Relaxed structures: GaAlO3

A uniaxial stress strained GaAlO3 along [0001]. Positive strain is tensile. The atoms and the rest of the lattice relaxed, so that the only stress is the imposed one.

GaAlO3 (R-3), -1.2% uniaxial strain along [0001], relaxed in PBE (Quantum ESPRESSO):
{"group": "R-3", "cell": {"a": 4.946, "c": 13.249}, "sites": [["Al", "6c", 0, 0, 0.3494], ["Ga", "6c", 0, 0, 0.1401], ["O", "18f", 0.0108, 0.7009, 0.2529]]}

GaAlO3 (R-3), +1.2% uniaxial strain along [0001], relaxed in PBE (Quantum ESPRESSO):
{"group": "R-3", "cell": {"a": 4.923, "c": 13.571}, "sites": [["Al", "6c", 0, 0, 0.3485], ["Ga", "6c", 0, 0, 0.141], ["O", "18f", 0.011, 0.3105, 0.2531]]}

GaAlO3 (R-3), +2.4% uniaxial strain along [0001], relaxed in PBE (Quantum ESPRESSO):
{"group": "R-3", "cell": {"a": 4.912, "c": 13.732}, "sites": [["Al", "6c", 0, 0, 0.348], ["Ga", "6c", 0, 0, 0.1413], ["O", "18f", 0.011, 0.7002, 0.2533]]}

GaAlO3 (R-3), +2.4% uniaxial strain along [0001], other dimensions held, relaxed in PBE (Quantum ESPRESSO):
{"group": "R-3", "cell": {"a": 4.934, "c": 13.732}, "sites": [["Al", "6c", 0, 0, 0.3481], ["Ga", "6c", 0, 0, 0.141], ["O", "18f", 0.0109, 0.3106, 0.2533]]}
